Hexagonal SnMoN2Br2 from first principles

This crystal was modelled from WMoN2Cl2 (P-6m2; itself made from MoS2 by substitution) by replacing Cl by Br, then replacing W by Sn.

How was it computed?
We optimised the atoms and lattice with plane-wave PBE in VASP, keeping the symmetry. For comparison we relaxed it with the machine-learned potential MACE-MPA-0.

Computing times, on virtual CPUs of a shared server
Method | k-points | One run
PBE (VASP) | 13×13×3 | 4 min on 1 CPU
MACE-MPA-0 | n/a | under 1 s on 1 CPU
One run is the wall time to compute the 6-atom cell from scratch, at fixed geometry with those k-points, plus any analysis of its bands, orbitals and charges, which differs between methods.

A machine-learned potential finds that this structure, once disturbed, distorts and gains at least 212 meV per atom. The density of states is a broadened average over interpolated bands, and can be 20% or more from the value at the Fermi level itself. In a related crystal, the spin moment per atom and density of states at E_F still moved on a denser k-mesh. The formation energy's elemental references include the Br2 molecule. The spins were started parallel, and another order may lie lower.

Where are the atoms?
The crystal is hexagonal, P-6m2 (No. 187), with a = 3.465 Å, c = 12.731 Å. Its sites are N 2h (1/3, 2/3, 0.0574); Br 2i (2/3, 1/3, 0.3303); Mo 1e (2/3, 1/3, 0); Sn 1d (1/3, 2/3, 1/2).

What is known of its stability?
At 0 K, MACE-MPA-0 finds it unstable, with imaginary vibration at the zone centre (down to 287i cm⁻¹). In PBE it is unstable against its elements.

What does the calculation predict?
Property | PBE | MACE-MPA-0
Formation energy (eV/atom) | 0.039 | −0.040
Spin moment per atom (μB) | 0.17 | n/a
Volume per atom (Å³) | 22.07 | 22.44
Density of states at E_F (states/eV per atom) | 0.19 | n/a

It has no band gap in PBE, and the states at the Fermi level are mainly Mo d.